Orthorhombic PtSnS from first principles

The starting structure is a calculated one from the Open Quantum Materials Database.

Method
Structure relaxed by HSE06 in our DFT code. Also run on that structure: r2SCAN+SOC (our DFT code). Relaxed separately: r2SCAN (our DFT code) and the machine-learned potential SevenNet-0.

Computing times, on virtual CPUs of a shared AMD EPYC server
Method | k-points | One run
HSE06 (our DFT code) | 4×4×4 | 2.6 min on 2 CPUs
r2SCAN (our DFT code) | 4×4×4 | 71 s on 1 CPU
MS0 (VASP) | 4×4×4 | not given
r2SCAN+SOC (our DFT code) | 4×4×4 | 2 min on 2 CPUs
HSE12 (our DFT code) | 3×3×3 | 74 s on 2 CPUs
SevenNet-0 | n/a | under 1 s on 1 CPU
One run is the wall time to compute the 12-atom cell from scratch, at fixed geometry with those k-points, plus any analysis of its bands, orbitals and charges, which differs between methods. Semilocal runs correct the energies, forces and stresses of HSE12 (our DFT code) for a coarse k-mesh, and a single run's time leaves them out.

The formation energy's elemental references include the S8 molecule.

Structure
The crystal is orthorhombic (Pca21). Its primitive cell in fractional coordinates:
a, b, c = 6.134, 6.143, 6.11 Å; α, β, γ = 90°, 90°, 90°
S 0.1191 0.1284 0.3783
S 0.8809 0.8716 0.8783
S 0.3809 0.1284 0.8783
S 0.6191 0.8716 0.3783
Sn 0.1169 0.6329 0.1128
Sn 0.8831 0.3671 0.6128
Sn 0.3831 0.6329 0.6128
Sn 0.6169 0.3671 0.1128
Pt 0.0087 0.2335 0.9998
Pt 0.9913 0.7665 0.4998
Pt 0.4913 0.2335 0.4998
Pt 0.5087 0.7665 0.9998

Properties
Band gap (eV): HSE06 gives 1.05, r2SCAN gives 0.75, r2SCAN+SOC gives 0.78
Formation energy (eV/atom): HSE06 gives −0.697, r2SCAN gives −0.675, SevenNet-0 gives −0.551
Volume per atom (Å³): HSE06 gives 19.19, r2SCAN gives 19.49, SevenNet-0 gives 19.83
Bulk modulus (GPa): SevenNet-0 gives 121
Harmonic-mean electron mass (m_e): r2SCAN gives 0.218, r2SCAN+SOC gives 0.230
Shear modulus (GPa): SevenNet-0 gives 28
Debye temperature from elasticity (K): SevenNet-0 gives 211

In HSE06 the gap is indirect. PBEsol in our DFT code disagrees on the shear modulus, giving 67 GPa.

Stability
At 0 K, PBEsol in our DFT code finds no imaginary vibration at the zone centre.